Relaxed structures: CuGaSTe

In CuGaSTe, every Cu atom was replaced by Li or Au. Each began in the structure of CuGaSTe, and the atoms and the lattice relaxed within its symmetry.

CuGaSTe (Cc), relaxed in PBEsol (our DFT code):
{"group": "Cc", "cell": {"a": 7.96, "b": 7.961, "c": 6.816, "beta": 124.9}, "sites": [["Cu", "4a", 0.0009, 0.1524, 0.0004], ["Ga", "4a", 0.4561, 0.1083, 0.0004], ["S", "4a", 0.3455, 0.1272, 0.2509], ["Te", "4a", 0.3563, 0.3832, 0.7497]]}

CuGaSTe (Cc), relaxed in AM05 (VASP):
{"group": "Cc", "cell": {"a": 7.984, "b": 7.986, "c": 6.828, "beta": 124.91}, "sites": [["Cu", "4a", 0.0004, 0.1518, 0.0003], ["Ga", "4a", 0.4563, 0.1083, 0.0005], ["S", "4a", 0.3461, 0.1267, 0.2509], ["Te", "4a", 0.3559, 0.3826, 0.7498]]}

AuGaSTe (Cc), relaxed in r2SCAN (our DFT code):
{"group": "Cc", "cell": {"a": 9.057, "b": 9.208, "c": 6.682, "beta": 131.05}, "sites": [["Au", "4a", 0.3882, 0.2519, 0.4635], ["Ga", "4a", 0.0081, 0.3819, 0.5197], ["S", "4a", 0.3729, 0.0705, 0.2094], ["Te", "4a", 0.3895, 0.3822, 0.8089]]}

AuGaSTe (Cc), relaxed in AM05 (VASP):
{"group": "Cc", "cell": {"a": 8.995, "b": 8.892, "c": 6.709, "beta": 130.43}, "sites": [["Au", "4a", 0.389, 0.2584, 0.463], ["Ga", "4a", 0.0098, 0.3815, 0.5224], ["S", "4a", 0.3694, 0.0721, 0.2085], ["Te", "4a", 0.3905, 0.3905, 0.8076]]}
